Computed properties of Ti4RuIr3 (Pmmm)

This crystal was built from Ti4RuCo3 (Pmmm; itself made from TiCo by substitution) by replacing Co by Ir.

PBEsol: plane-wave DFT (VASP), gave the structure
MACE-MPA-0: machine-learned potential, relaxed for itself

Computing times, on virtual CPUs of a shared Intel Xeon server
Method | k-points | One run
PBEsol (VASP) | 13×9×5 | 3.2 min on 2 CPUs
TPSS (VASP) | 13×9×5 | 3.6 min on 6 CPUs
MACE-MPA-0 | n/a | under 1 s on 1 CPU
One run is the wall time to compute the 8-atom cell from scratch, at fixed geometry with those k-points, plus any analysis of its bands, orbitals and charges, which differs between methods.

A machine-learned potential finds that this structure, once disturbed, distorts and gains at least 5 meV per atom. The density of states is a broadened average over interpolated bands, and can be 20% or more from the value at the Fermi level itself.

data_Ti4RuIr3
_symmetry_space_group_name_H-M 'Pmmm'
_symmetry_Int_Tables_number 47
_cell_length_a 3.327
_cell_length_b 4.177
_cell_length_c 8.351
_cell_angle_alpha 90
_cell_angle_beta 90
_cell_angle_gamma 90
loop_
_atom_site_label
_atom_site_fract_x
_atom_site_fract_y
_atom_site_fract_z
Ti1 0 0 0.2471
Ti2 0 0.5 0.5
Ti3 0 0.5 0
Ir1 0.5 0.5 0.2515
Ir2 0.5 0 0.5
Ru1 0.5 0 0

At 0 K, MACE-MPA-0 finds it unstable, with imaginary vibration in a supercell of 64 atoms (down to 77i cm⁻¹).

Method | Formation energy (eV/atom) | Volume per atom (Å³) | Bulk modulus (GPa) | Density of states at E_F (states/eV per atom)
PBEsol | −0.810 | 14.51 | n/a | 0.91
MACE-MPA-0 | −0.814 | 14.85 | 222 | n/a

It has no band gap in PBEsol.